Crystal record: Ba4Zn2SbAsBi2 (Cm)

Ba4Zn2SbAsBi2 was derived from Sr2ZnAsBi (Cmc21) by replacing 50% of the As by Sb in an ordered pattern, then replacing Sr by Ba.

Structure relaxed by r2SCAN in our DFT code. Also run on that structure: the hybrid HSE06 (VASP). Relaxed separately: PBEsol (our DFT code).

Computing times, on virtual CPUs of a shared AMD EPYC server
Method | k-points | One run
r2SCAN (our DFT code) | 6×4×6 | 4.1 min on 1 CPU
PBEsol (our DFT code) | 6×4×6 | 1.9 min on 1 CPU
TASK (VASP) | 6×4×6 | not given
r2SCAN+D3(BJ)-ATM (our DFT code) | 6×4×6 | 58 s on 2 CPUs
PBE0 (VASP) | 3×2×3 | not given
HSE06 (VASP) | 3×2×3 | not given
One run is the wall time to compute the 10-atom cell from scratch, at fixed geometry with those k-points, plus any analysis of its bands, orbitals and charges, which differs between methods.

Spin-orbit coupling is left out of the properties listed below, though the crystal holds Bi and Sb.

The crystal is monoclinic (Cm). Its primitive cell in extended XYZ format, in Å:
10
Lattice="4.6945 0 0 0 -0.004 7.9293 2.3473 -9.9877 0.0054" pbc="T T T"
Zn 2.347 -2.534 4.772
Zn 4.695 -7.51 0.706
Sb 2.347 -1.466 2.368
As 4.695 -8.453 6.377
Ba 2.347 -9.624 4.186
Ba 4.695 -0.24 0.084
Ba 2.347 -6.054 6.235
Ba 4.695 -4.028 2.253
Bi 2.347 -6.768 1.995
Bi 4.695 -3.279 6.021

At 0 K, r2SCAN finds no imaginary vibration at the zone centre.

Property | Method and value
Band gap (eV) | r2SCAN gives 0.26, HSE06 gives 0.50, PBEsol gives 0.00
Formation energy (eV/atom) | r2SCAN gives −0.996, PBEsol gives −0.804
Volume per atom (Å³) | r2SCAN gives 37.18, PBEsol gives 35.44
Bulk modulus (GPa) | PBEsol gives 28
Shear modulus (GPa) | PBEsol gives 16
Debye temperature from elasticity (K) | PBEsol gives 163

PBE0 typically makes a semiconductor's gap 0.5 eV too wide. The hybrid PBE0 in the program VASP disagrees on the band gap, giving 1.13 eV. TASK in the program VASP disagrees on the band gap, giving 0.78 eV.